Mo6Co4Ni2B (Fd-3m)

The starting structure is that of Mo6Ni6C (Fd-3m), with the Ni on one of its sites replaced by Co, and C replaced by B.

VASP relaxed the atoms and the lattice in PBE, with PBE PAW potentials (B, Co, Ni_pv, Mo_pv), a 520 eV cutoff, Gaussian smearing of 0.1 eV and 4×4×4 k-points along the computed cell's own vectors. The spins are collinear and spin–orbit coupling is left out, so no moment has an orbital part. An atom's moment is the part within a sphere round it, so the atoms' moments needn't add up to the cell's.

Computing times, on virtual CPUs of a shared server
Method | k-points | Work | Runs | Total CPU time
PBE (VASP) | 4×4×4 | 1 cell of 26 atoms, relaxed | 4 | 5.9 h
A total includes any relaxation, mostly from another method's geometry, and further runs for band edges, spin states, other properties or references, whose cells and meshes can differ.

The PBE formation energy is against the pure elements, each relaxed by the same method, and has no fitted corrections. In a test on known compounds, such values lay typically 0.05 eV per atom from measured enthalpies, and over 0.18 in one case of ten. It doesn't show whether the crystal is stable against other compounds.

The crystal is cubic, Fd-3m (No. 227, origin choice 1), with a = 10.905 Å. These and the sites are of the conventional cell, and the computed one has 26 atoms.

Element | Site | Position | Spin moment in PBE (μB)
B | 8a | 0, 0, 0 | 0.00
Co | 32e | 0.0848, 0.0848, 0.4152 | 0.00
Ni | 16d | 0.1250, 0.1250, 0.6250 | 0.00
Mo | 48f | 0, 0, 0.2029 | 0.00

Property | Method and value
Net spin moment of the 26-atom cell | PBE gives 0.00 μB
Formation energy | PBE gives −0.066 eV/atom
Volume | PBE gives 12.47 Å³ per atom

In PBE the state given has no atom with a moment of 0.1 μB or more, and no gap or one of under 0.1 eV. Its spins started with sizes of 2.5 μB on Co and 1.5 μB on Ni. The crystal was first relaxed from a start with parallel spins, and two other patterns of signs were then tried at that geometry. Both ended with much the same moments as the first. An order that wasn't tried may lie lower. The relaxation kept the symmetry of the atoms and their starting spins. Any distortions of under 0.02 Å were then averaged out.